Relaxed structures: Ge2STe

One point defect at a time was put into strained Ge2STe: Ge vacancy (site 2 of 2); Te vacancy; Ge-on-Te antisite. The perfect cell has 36 atoms. Its lattice was held, and the atoms relaxed.

A neutral Ge vacancy (site 2 of 2) in Ge2STe (Cm), under -2% of biaxial strain in the (100) plane ({0001} on the underlying hexagonal axes), 36-atom cell, relaxed in PBEsol:
35
Lattice="5.8524 5.5115 3.4404 5.8524 -5.5115 -3.4404 0 8.9693 -6.8886" pbc="T T T"
Ge 5.852 3.618 -10.204
Ge 3.853 2.474 -6.794
Ge 7.852 2.474 -6.794
Ge 5.852 5.477 -6.828
S 1.97 10.119 -5.462
S 9.735 10.119 -5.462
S 5.852 3.443 -5.435
Te 3.848 6.741 -5.394
Te 7.856 6.741 -5.394
S 5.852 10 -5.101
Ge 5.852 7.902 -3.574
Ge 4.044 10.905 -3.596
Ge 7.66 10.905 -3.596
Ge 3.933 4.315 -3.445
Ge 7.772 4.315 -3.445
Ge 1.957 1.293 -3.323
Ge 5.852 1.32 -3.343
Ge 9.748 1.293 -3.323
S 3.888 2.27 -2.076
S 7.817 2.27 -2.076
S 3.949 8.934 -2.111
S 7.756 8.934 -2.111
Te 5.852 -1.066 -1.935
Te 5.852 5.494 -1.913
Te 1.962 5.596 -1.938
Te 9.743 5.596 -1.938
Te 5.852 12.257 -1.93
Ge 3.792 0.107 0.014
Ge 7.912 0.107 0.014
Ge 2.007 3.198 0.045
Ge 9.697 3.198 0.045
Ge 5.852 9.806 -0.003
S 5.852 7.806 1.451
Te 3.939 4.484 1.587
Te 7.765 4.484 1.587

A neutral Te vacancy in Ge2STe (Cm), under -2% of biaxial strain in the (100) plane ({0001} on the underlying hexagonal axes), 36-atom cell, relaxed in PBEsol:
35
Lattice="5.8524 5.5115 3.4404 5.8524 -5.5115 -3.4404 0 8.9693 -6.8886" pbc="T T T"
Ge 5.852 5.465 -6.984
Ge 3.775 2.429 -6.797
Ge 7.93 2.429 -6.797
S 5.852 3.427 -5.477
S 1.936 10.108 -5.476
S 9.768 10.108 -5.476
S 5.852 10.181 -5.545
Te 3.932 6.762 -5.376
Te 7.773 6.762 -5.376
Ge 5.852 1.177 -3.654
Ge 5.852 -5.346 -3.356
Ge 1.814 1.333 -3.388
Ge 9.891 1.333 -3.388
Ge 4.424 4.323 -3.444
Ge 7.28 4.323 -3.444
Ge 3.926 11.011 -3.435
Ge 7.779 11.011 -3.435
S 3.793 2.247 -2.345
S 7.912 2.247 -2.345
Ge 5.852 7.421 -2.281
Te 5.852 -1.057 -1.968
Te 2.113 5.568 -1.986
Te 9.592 5.568 -1.986
S 3.931 8.967 -2.02
S 7.773 8.967 -2.02
Te 5.852 12.274 -1.881
Ge 1.956 3.158 -0.029
Ge 5.852 3.191 -0.037
Ge 9.749 3.158 -0.029
Ge 5.852 9.88 0.038
Ge 3.91 0.163 0.084
Ge 7.795 0.163 0.084
Te 3.914 4.463 1.505
Te 7.791 4.463 1.505
S 5.852 7.845 1.566

A neutral Ge-on-Te antisite in Ge2STe (Cm), under -2% of biaxial strain in the (100) plane ({0001} on the underlying hexagonal axes), 36-atom cell, relaxed in PBEsol:
36
Lattice="5.8524 5.5115 3.4404 5.8524 -5.5115 -3.4404 0 8.9693 -6.8886" pbc="T T T"
Ge 5.852 5.46 -6.915
Ge 3.891 2.462 -6.776
Ge 7.814 2.462 -6.776
S 5.852 3.427 -5.495
S 1.945 10.089 -5.477
S 5.852 10.104 -5.538
S 9.759 10.089 -5.477
Te 3.899 6.732 -5.39
Te 7.806 6.732 -5.39
Ge 5.852 -5.345 -3.356
Ge 5.852 1.351 -3.351
Ge 3.918 10.958 -3.443
Ge 7.787 10.958 -3.443
Ge 4.056 4.395 -3.232
Ge 7.649 4.395 -3.232
Ge 5.852 7.791 -3.157
Te 5.852 -1.051 -1.952
S 3.913 2.289 -2.048
S 7.792 2.289 -2.048
S 3.942 8.931 -1.995
S 7.762 8.931 -1.995
Te 1.935 5.581 -1.943
Te 9.77 5.581 -1.943
Te 5.852 12.283 -1.931
Ge 5.852 5.59 -1.837
Ge 5.852 3.227 -0.138
Ge 4.043 6.711 -0.078
Ge 7.662 6.711 -0.078
Ge 5.852 9.8 -0.068
Ge 1.975 3.143 -0.003
Ge 9.73 3.143 -0.003
Ge 3.939 0.145 0.081
Ge 7.766 0.145 0.081
S 5.852 7.771 1.314
Te 3.911 4.428 1.496
Te 7.794 4.428 1.496
